Tetragonal Mo2MnB2 from first principles

The starting structure is Materials Project mp-1092278.

VASP relaxed the atoms and the lattice in PBE, with PBE PAW potentials (B, Mn_pv, Mo_pv), a 520 eV cutoff, Gaussian smearing of 0.1 eV and 5×5×4 k-points along the computed cell's own vectors. The spins are collinear and spin–orbit coupling is left out, so no moment has an orbital part. An atom's moment is the part within a sphere round it, so the atoms' moments needn't add up to the cell's. In a test, such moments on V to Ni lay typically 0.2 to 0.4 μB from measured ordered moments. In a test, a search of spin orders like the one below ended with antiparallel spins for three in four known antiferromagnets, and with parallel ones for seven in eight ferromagnets.

Computing times, on virtual CPUs of a shared Intel Xeon server
Method | k-points | Work | Runs | Total CPU time
PBE (VASP) | 5×5×4 | 1 cell of 20 atoms, relaxed | 8 | 2.1 h
A total includes any relaxation, mostly from another method's geometry, and further runs for band edges, spin states, other properties or references, whose cells and meshes can differ.

The PBE formation energy is against the pure elements, each relaxed by the same method, and has no fitted corrections. In a test on known compounds, such values lay typically 0.05 eV per atom from measured enthalpies, and over 0.18 in one case of ten. It doesn't show whether the crystal is stable against other compounds.

Property | Method and value
Net spin moment of the 20-atom cell | PBE gives 0.00 μB
Formation energy | PBE gives −0.475 eV/atom
Volume | PBE gives 10.61 Å³ per atom

In PBE the state given has antiparallel spins that cancel, and no gap or one of under 0.1 eV. Its spins started with sizes of 4 μB on Mn. The cell was doubled to hold this order. The crystal was first relaxed from a start with parallel spins, and two other patterns of signs were then tried at that geometry. The lower lay 20 meV per atom of Mn below the first state, so it was relaxed in its turn and is the one given. The first had parallel spins, with a net moment of 9.03 μB for this cell. An order that wasn't tried may lie lower. The relaxation kept the symmetry of the atoms and their starting spins. Any distortions of under 0.02 Å were then averaged out.

The crystal is tetragonal (P4/mbm). Its 20-atom cell in JSON:
{"lattice_angstrom": [[5.816, 0.0, 0.0], [0.0, 5.816, 0.0], [0.0, 0.0, 6.2717]], "species": ["B", "B", "B", "B", "B", "B", "B", "B", "Mn", "Mn", "Mn", "Mn", "Mo", "Mo", "Mo", "Mo", "Mo", "Mo", "Mo", "Mo"], "fractional": [[0.1123, 0.6123, 0.0], [0.8877, 0.3877, 0.0], [0.6123, 0.8877, 0.0], [0.3877, 0.1123, 0.0], [0.1123, 0.6123, 0.5], [0.8877, 0.3877, 0.5], [0.6123, 0.8877, 0.5], [0.3877, 0.1123, 0.5], [0.5, 0.5, 0.0], [0.0, 0.0, 0.0], [0.5, 0.5, 0.5], [0.0, 0.0, 0.5], [0.678, 0.178, 0.25], [0.322, 0.822, 0.25], [0.178, 0.322, 0.25], [0.822, 0.678, 0.25], [0.678, 0.178, 0.75], [0.322, 0.822, 0.75], [0.178, 0.322, 0.75], [0.822, 0.678, 0.75]]}

Spin moments in μB, in the same order of atoms:
PBE: 0.00 0.00 0.00 0.00 0.00 0.00 0.00 0.00 2.04 −2.04 −2.04 2.04 0.00 0.00 0.00 0.00 0.00 0.00 0.00 0.00